Relaxed structures: Cu3PO4

In Cu3PO4, every Cu atom was replaced by Li, Ag or Au. Each began in the structure of Cu3PO4, and the atoms and the lattice relaxed within its symmetry.

Cu3PO4 (P-43m), unstable to distortion according to a learned potential, relaxed in PBEsol (VASP):
{"group": "P-43m", "cell": {"a": 4.449}, "sites": [["Cu", "3c", 0, 0.5, 0.5], ["O", "4e", 0.2022, 0.2022, 0.2022], ["P", "1a", 0, 0, 0]]}

Cu3PO4 (P-43m), unstable to distortion according to a learned potential, relaxed in PBEsol+D3(BJ) (GPAW):
{"group": "P-43m", "cell": {"a": 4.433}, "sites": [["Cu", "3c", 0, 0.5, 0.5], ["O", "4e", 0.2034, 0.2034, 0.2034], ["P", "1a", 0, 0, 0]]}

Cu3PO4 (P-43m), unstable to distortion according to a learned potential, relaxed in MS0 (VASP):
{"group": "P-43m", "cell": {"a": 4.477}, "sites": [["Cu", "3c", 0, 0.5, 0.5], ["O", "4e", 0.1996, 0.1996, 0.1996], ["P", "1a", 0, 0, 0]]}

Cu3PO4 (P-43m), unstable to distortion according to a learned potential, relaxed in vdW-DF2 (SIESTA):
{"group": "P-43m", "cell": {"a": 4.653}, "sites": [["Cu", "3c", 0, 0.5, 0.5], ["O", "4e", 0.1982, 0.1982, 0.1982], ["P", "1a", 0, 0, 0]]}

Li3PO4 (P-43m), relaxed in r2SCAN (VASP):
{"group": "P-43m", "cell": {"a": 4.231}, "sites": [["Li", "3c", 0, 0.5, 0.5], ["O", "4e", 0.211, 0.211, 0.211], ["P", "1a", 0, 0, 0]]}

Li3PO4 (P-43m), relaxed in PBEsol (VASP):
{"group": "P-43m", "cell": {"a": 4.247}, "sites": [["Li", "3c", 0, 0.5, 0.5], ["O", "4e", 0.2116, 0.2116, 0.2116], ["P", "1a", 0, 0, 0]]}

Li3PO4 (P-43m), relaxed in PBEsol+D3(BJ) (GPAW):
{"group": "P-43m", "cell": {"a": 4.247}, "sites": [["Li", "3c", 0, 0.5, 0.5], ["O", "4e", 0.2123, 0.2123, 0.2123], ["P", "1a", 0, 0, 0]]}

Li3PO4 (P-43m), relaxed in MS0 (VASP):
{"group": "P-43m", "cell": {"a": 4.212}, "sites": [["Li", "3c", 0, 0.5, 0.5], ["O", "4e", 0.2122, 0.2122, 0.2122], ["P", "1a", 0, 0, 0]]}

Li3PO4 (P-43m), relaxed in vdW-DF2 (SIESTA):
{"group": "P-43m", "cell": {"a": 4.327}, "sites": [["Li", "3c", 0, 0.5, 0.5], ["O", "4e", 0.2129, 0.2129, 0.2129], ["P", "1a", 0, 0, 0]]}

Ag3PO4 (P-43m), relaxed in r2SCAN (VASP):
{"group": "P-43m", "cell": {"a": 4.85}, "sites": [["Ag", "3c", 0, 0.5, 0.5], ["O", "4e", 0.1836, 0.1836, 0.1836], ["P", "1a", 0, 0, 0]]}

Ag3PO4 (P-43m), relaxed in PBEsol (VASP):
{"group": "P-43m", "cell": {"a": 4.818}, "sites": [["Ag", "3c", 0, 0.5, 0.5], ["O", "4e", 0.1863, 0.1863, 0.1863], ["P", "1a", 0, 0, 0]]}

Ag3PO4 (P-43m), relaxed in PBEsol+D3(BJ) (GPAW):
{"group": "P-43m", "cell": {"a": 4.789}, "sites": [["Ag", "3c", 0, 0.5, 0.5], ["O", "4e", 0.1878, 0.1878, 0.1878], ["P", "1a", 0, 0, 0]]}

Ag3PO4 (P-43m), relaxed in MS0 (VASP):
{"group": "P-43m", "cell": {"a": 4.875}, "sites": [["Ag", "3c", 0, 0.5, 0.5], ["O", "4e", 0.1831, 0.1831, 0.1831], ["P", "1a", 0, 0, 0]]}

Ag3PO4 (P-43m), relaxed in vdW-DF2 (SIESTA):
{"group": "P-43m", "cell": {"a": 5.032}, "sites": [["Ag", "3c", 0, 0.5, 0.5], ["O", "4e", 0.1831, 0.1831, 0.1831], ["P", "1a", 0, 0, 0]]}

Au3PO4 (P-43m), unstable to distortion according to a learned potential, relaxed in PBEsol (VASP):
{"group": "P-43m", "cell": {"a": 4.862}, "sites": [["Au", "3c", 0, 0.5, 0.5], ["O", "4e", 0.1847, 0.1847, 0.1847], ["P", "1a", 0, 0, 0]]}

Au3PO4 (P-43m), unstable to distortion according to a learned potential, relaxed in PBEsol+D3(BJ) (GPAW):
{"group": "P-43m", "cell": {"a": 4.85}, "sites": [["Au", "3c", 0, 0.5, 0.5], ["O", "4e", 0.1855, 0.1855, 0.1855], ["P", "1a", 0, 0, 0]]}

Au3PO4 (P-43m), unstable to distortion according to a learned potential, relaxed in MS0 (VASP):
{"group": "P-43m", "cell": {"a": 4.903}, "sites": [["Au", "3c", 0, 0.5, 0.5], ["O", "4e", 0.1821, 0.1821, 0.1821], ["P", "1a", 0, 0, 0]]}

Au3PO4 (P-43m), unstable to distortion according to a learned potential, relaxed in vdW-DF2 (SIESTA):
{"group": "P-43m", "cell": {"a": 5.099}, "sites": [["Au", "3c", 0, 0.5, 0.5], ["O", "4e", 0.1809, 0.1809, 0.1809], ["P", "1a", 0, 0, 0]]}
